HfMoZn4 (F-43m)

HfMoZn4 was built from ZrMoZn4 (F-43m) by replacing Zr by Hf.

The geometry is from r2SCAN (our DFT code, 500 eV cutoff) under symmetry constraints. Values from PBEsol (our DFT code) follow a separate relaxation.

Computing times, on virtual CPUs of a shared AMD EPYC server
Method | k-points | One run
r2SCAN (our DFT code) | 10×10×10 | 40 s on 1 CPU
PBEsol (our DFT code) | 10×10×10 | 30 s on 1 CPU
revTPSS (VASP) | 10×10×10 | not given
rMS-RPBEl (VASP) | 10×10×10 | not given
HSE06 (our DFT code) | 8×8×8 | 41 s on 6 CPUs
HSE12 (our DFT code) | 8×8×8 | 62 s on 6 CPUs
PBEsol+DMFT (w2dynamics) | 14×14×14 | not given
One run is the wall time to compute the 6-atom cell from scratch, at fixed geometry with those k-points, plus any analysis of its bands, orbitals and charges, which differs between methods. DMFT's k-points and times are for primitive cells, which can have fewer atoms, and one run covers its bands and all the iterations of its loop.

The plasma energy is the unscreened one, from the bands' slopes on the Fermi surface, which was sampled on a fine grid of its own, and not on the k-mesh. It is not the plasmon's energy, which is shifted by transitions between bands. Among metals that have been measured, Drude fits to optical data mostly come within 10% of such values for simple and noble metals. They are up to about 40% lower for transition metals and their compounds, and lower still for strongly correlated ones. Spin-orbit coupling can matter with Hf: in tests on metals with 5d elements, it lowered the plasma energy by 5% typically and 17% at most. The resistivity is only the part that phonons cause in a perfect, ordered crystal, by the Boltzmann equation with harmonic phonons and no thermal expansion. In tests, half of 74 compounds measured 1.1 to 2 times r2SCAN's value, or 1.2 to 2.1 times PBEsol's, in part from their defects. A quarter measured more, carbides often several times as much, and a few about a third less than was computed. Spin-orbit coupling is left out, and can matter with Hf: in tests with Ta, W, Re, Ir and Pt, leaving it out put the resistivity 4 to 36% low.

The crystal is cubic (F-43m). Its primitive cell in JSON:
{"lattice_angstrom": [[0.0, 3.5354, 3.5354], [3.5354, 0.0, 3.5354], [3.5354, 3.5354, 0.0]], "species": ["Zn", "Zn", "Zn", "Zn", "Hf", "Mo"], "fractional": [[0.3757, 0.873, 0.3757], [0.3757, 0.3757, 0.873], [0.3757, 0.3757, 0.3757], [0.873, 0.3757, 0.3757], [0.0, 0.0, 0.0], [0.75, 0.75, 0.75]]}

At 0 K, r2SCAN finds no imaginary vibration in a supercell of 48 atoms.

Method | Formation energy (eV/atom) | Volume per atom (Å³) | Resistivity from phonons at 300 K (mean over directions), in μΩ cm | Drude plasma energy (mean over directions), in eV
r2SCAN | −0.201 | 14.73 | 43.2 | 2.50
PBEsol | −0.179 | 14.48 | 40.4 | 2.44

It has no band gap in r2SCAN. It has none in HSE06 or HSE12 either. Dynamical mean-field theory (PBEsol+DMFT in w2dynamics; U = 3.2 eV and J = 0.53 eV on Mo d) describes the paramagnet at 600 K. Such results depend on U and J. The paramagnet is a Fermi liquid. It has a mass enhancement of 1.1 and no large unscreened d moment.